Crystal record: TiAsI (P3m1)

TiAsI was modelled from ZrAsCl (P3m1; itself made from HfS2 by substitution) by replacing Zr by Ti, then replacing Cl by I.

How was it computed?
The geometry is from PBE+D3(BJ) (VASP, 520 eV cutoff) under symmetry constraints. Single-point runs followed with the hybrid HSE06 (VASP) and r2SCAN (VASP).

Computing times, on virtual CPUs of a shared server
Method | k-points | One run
PBE+D3(BJ) (VASP) | 10×10×5 | 35 s on 1 CPU
r2SCAN (VASP) | 10×10×5 | 2 min on 1 CPU
HSE06 (VASP) | 6×6×3 | 6 min on 2 CPUs
One run is the wall time to compute the 3-atom cell from scratch, at fixed geometry with those k-points, plus any analysis of its bands, orbitals and charges, which differs between methods.

Spin-orbit coupling is left out of the properties listed below, though the crystal holds I. The formation energy's elemental references include the I2 molecule.

Where are the atoms?
Trigonal, P3m1 (No. 156), with a = 3.698 Å, c = 6.106 Å
I 1c (2/3, 1/3, 0.279)
As 1a (0, 0, 0.754)
Ti 1b (1/3, 2/3, 0.967)

Ti has 3 As at 2.50 and 3 I at 2.86 Å.

What does the calculation predict?
Method | Band gap (eV) | Formation energy (eV/atom) | Volume per atom (Å³) | Harmonic-mean hole mass (m_e)
PBE+D3(BJ) | 0.59 | −0.678 | 24.10 | 0.48
HSE06 | 1.21 | n/a | n/a | n/a
r2SCAN | 0.80 | n/a | n/a | 0.63

In PBE+D3(BJ) the gap is indirect; the valence edge is mainly I p and Ti d; the conduction edge is mainly Ti d.